Computed properties of GaScAlN2P (Cm)

This crystal was derived from GaAl2N2P (Cm; itself made from AlN by substitution) by replacing 50% of the Al by Sc in an ordered pattern.

The geometry is from r2SCAN (VASP, 520 eV cutoff) under symmetry constraints. Single-point runs followed with the hybrid HSE06 (VASP). Values from PBEsol (VASP) follow a separate relaxation.

Computing times, on virtual CPUs of a shared Intel Xeon server
Method | k-points | One run
r2SCAN (VASP) | 7×5×7 | 3 min on 6 CPUs
PBEsol (VASP) | 7×5×7 | 4.9 min on 2 CPUs
v2-sregTM (VASP) | 7×5×7 | 3.5 min on 4 CPUs
revM06 (VASP) | 4×3×4 | 23 min on 16 CPUs
HSE06 (VASP) | 4×3×4 | 22 min on 16 CPUs
One run is the wall time to compute the 12-atom cell from scratch, at fixed geometry with those k-points, plus any analysis of its bands, orbitals and charges, which differs between methods.

The formation energy's elemental references include orthorhombic P.

Band gap (eV): r2SCAN gives 1.27, HSE06 gives 1.77, PBEsol gives 0.83
Formation energy (eV/atom): r2SCAN gives −0.981, PBEsol gives −0.855
Volume per atom (Å³): r2SCAN gives 15.06, PBEsol gives 14.90
Harmonic-mean electron mass (m_e): r2SCAN gives 0.367, PBEsol gives 0.353

In r2SCAN the gap is direct; the valence edge is mainly P p; the conduction edge is mainly Ga s and N s. revM06 typically makes a semiconductor's gap 1.3 eV too wide. The hybrid revM06 in the program VASP disagrees on the band gap, giving 3.28 eV.

At 0 K, the machine-learned potential PET-OMAD-S finds no imaginary vibration in a supercell of 48 atoms.

The crystal is monoclinic (Cm). Its primitive cell in POSCAR format:
GaScAlN2P
1.0
0 3.5462 0
-0.0783 0 5.5661
9.1555 -1.7731 -0.1264
N Sc Al P Ga
4 2 2 2 2
Direct
0.4402 0.0968 0.8804
0.8857 0.6218 0.7714
0.7912 0.1326 0.5824
0.1043 0.1275 0.2086
0.4277 0.4773 0.8553
0.226 0.0802 0.452
0.7938 0.4744 0.5876
0.1083 0.4589 0.2166
0.2275 0.6033 0.4551
0.5553 0.629 0.1105
0.8901 0.9776 0.7802
0.55 0.0407 0.1